Relaxed structures: GaAlPSb

Shear strain was applied to GaAlPSb between [0001] and [11-20]. The strain is the decrease of the right angle between them, in hundredths of a radian. Indices refer to the conventional cell of the ordered crystal (P3m1). Only the atoms relaxed in the strained cells.

GaAlPSb (P3m1), relaxed in r2SCAN (VASP):
{"group": "P3m1", "cell": {"a": 4.101, "c": 6.79}, "sites": [["Al", "1a", 0, 0, 0.0249], ["Ga", "1b", "1/3", "2/3", 0.4801], ["P", "1a", 0, 0, 0.3746], ["Sb", "1b", "1/3", "2/3", 0.8703]]}

GaAlPSb (P3m1), +1.12% shear strain between [0001] and [11-20], relaxed in r2SCAN (VASP):
4
Lattice="0.0115 2.0506 -3.5518 0.0115 2.0506 3.5518 6.79 0.0381 0" pbc="T T T"
Al 0.18 2.051 -1.184
P 2.555 2.064 -1.184
Sb 5.909 0.04 0
Ga 3.283 4.114 0

GaAlPSb (P3m1), +1.12% shear strain between [0001] and [11-20], relaxed in PBEsol (VASP):
4
Lattice="0.0114 2.0439 -3.5402 0.0114 2.0439 3.5402 6.7763 0.0379 0" pbc="T T T"
Al 0.185 2.044 -1.18
P 2.56 2.057 -1.18
Sb 5.888 0.041 0
Ga 3.269 4.1 0

GaAlPSb (P3m1), +1.12% shear strain between [0001] and [11-20], relaxed in r2SCAN+D3(BJ) (VASP):
4
Lattice="0.0114 2.0392 -3.5319 0.0114 2.0392 3.5319 6.7646 0.0379 0" pbc="T T T"
Al 0.182 2.045 -1.175
P 2.547 2.048 -1.179
Sb 5.882 0.046 0.003
Ga 3.272 4.085 -0.003

GaAlPSb (P3m1), +1.12% shear strain between [0001] and [11-20], relaxed in LDA (CP2K):
4
Lattice="0.0113 2.0264 -3.5098 0.0113 2.0264 3.5098 6.7142 0.0376 0" pbc="T T T"
Al 0.172 2.027 -1.17
P 2.53 2.039 -1.17
Sb 5.844 0.04 0
Ga 3.247 4.065 0

GaAlPSb (P3m1), +2.25% shear strain between [0001] and [11-20], relaxed in r2SCAN (VASP):
4
Lattice="0.023 2.0506 -3.5518 0.023 2.0506 3.5518 6.79 0.0765 0" pbc="T T T"
Al 0.192 2.05 -1.183
P 2.566 2.078 -1.185
Sb 5.909 0.08 0.001
Ga 3.306 4.128 -0.001

GaAlPSb (P3m1), +2.25% shear strain between [0001] and [11-20], relaxed in PBEsol (VASP):
4
Lattice="0.023 2.0439 -3.5402 0.023 2.0439 3.5402 6.7763 0.0762 0" pbc="T T T"
Al 0.197 2.044 -1.18
P 2.572 2.07 -1.18
Sb 5.887 0.082 0
Ga 3.292 4.113 0

GaAlPSb (P3m1), +2.25% shear strain between [0001] and [11-20], relaxed in r2SCAN+D3(BJ) (VASP):
4
Lattice="0.023 2.0392 -3.5319 0.023 2.0392 3.5319 6.7646 0.0761 0" pbc="T T T"
Al 0.193 2.044 -1.172
P 2.558 2.062 -1.183
Sb 5.882 0.086 0.006
Ga 3.295 4.098 -0.007

GaAlPSb (P3m1), +2.25% shear strain between [0001] and [11-20], relaxed in LDA (CP2K):
4
Lattice="0.0228 2.0264 -3.5098 0.0228 2.0264 3.5098 6.7142 0.0756 0" pbc="T T T"
Al 0.183 2.027 -1.169
P 2.542 2.053 -1.171
Sb 5.844 0.081 0.001
Ga 3.27 4.077 -0.001

GaAlPSb (P3m1), +3.38% shear strain between [0001] and [11-20], relaxed in r2SCAN (VASP):
4
Lattice="0.0346 2.0506 -3.5518 0.0346 2.0506 3.5518 6.79 0.1149 0" pbc="T T T"
Al 0.204 2.05 -1.181
P 2.578 2.092 -1.187
Sb 5.909 0.12 0.004
Ga 3.329 4.141 -0.003

GaAlPSb (P3m1), +3.38% shear strain between [0001] and [11-20], relaxed in PBEsol (VASP):
4
Lattice="0.0345 2.0439 -3.5402 0.0345 2.0439 3.5402 6.7763 0.1145 0" pbc="T T T"
Al 0.209 2.044 -1.18
P 2.584 2.083 -1.181
Sb 5.887 0.123 0.001
Ga 3.315 4.125 0

GaAlPSb (P3m1), +3.38% shear strain between [0001] and [11-20], relaxed in r2SCAN+D3(BJ) (VASP):
4
Lattice="0.0345 2.0392 -3.5319 0.0345 2.0392 3.5319 6.7646 0.1143 0" pbc="T T T"
Al 0.205 2.041 -1.169
P 2.57 2.078 -1.185
Sb 5.882 0.124 0.009
Ga 3.318 4.113 -0.009

GaAlPSb (P3m1), +3.38% shear strain between [0001] and [11-20], relaxed in LDA (CP2K):
4
Lattice="0.0342 2.0264 -3.5098 0.0342 2.0264 3.5098 6.7142 0.1135 0" pbc="T T T"
Al 0.195 2.027 -1.169
P 2.553 2.066 -1.172
Sb 5.844 0.121 0.002
Ga 3.293 4.09 -0.001
